Relaxed structures: PdCoO2

A uniaxial stress strained PdCoO2 along [11-20]. Positive strain is tensile. Indices refer to the conventional cell of the ordered crystal (R-3m). The atoms and the rest of the lattice relaxed, so that the only stress is the imposed one.

PdCoO2 (R-3m), -0.5% uniaxial strain along [11-20], relaxed in PBEsol (VASP):
{"group": "C2/m", "cell": {"a": 4.881, "b": 2.8, "c": 6.1, "beta": 105.51}, "sites": [["Co", "2d", 0, 0.5, 0.5], ["O", "4i", 0.1128, 0, 0.3371], ["Pd", "2a", 0, 0, 0]]}

PdCoO2 (R-3m), -1% uniaxial strain along [11-20], relaxed in PBEsol (VASP):
{"group": "C2/m", "cell": {"a": 4.889, "b": 2.786, "c": 6.108, "beta": 105.56}, "sites": [["Co", "2d", 0, 0.5, 0.5], ["O", "4i", 0.1132, 0, 0.3369], ["Pd", "2a", 0, 0, 0]]}

PdCoO2 (R-3m), -1.5% uniaxial strain along [11-20], relaxed in PBEsol (VASP):
{"group": "C2/m", "cell": {"a": 4.896, "b": 2.771, "c": 6.115, "beta": 105.61}, "sites": [["Co", "2d", 0, 0.5, 0.5], ["O", "4i", 0.1136, 0, 0.3366], ["Pd", "2a", 0, 0, 0]]}

PdCoO2 (R-3m), -1.5% uniaxial strain along [11-20], other dimensions held, relaxed in PBEsol (VASP):
{"group": "C2/m", "cell": {"a": 4.873, "b": 2.771, "c": 6.093, "beta": 105.46}, "sites": [["Co", "2d", 0, 0.5, 0.5], ["O", "4i", 0.1135, 0, 0.3365], ["Pd", "2a", 0, 0, 0]]}
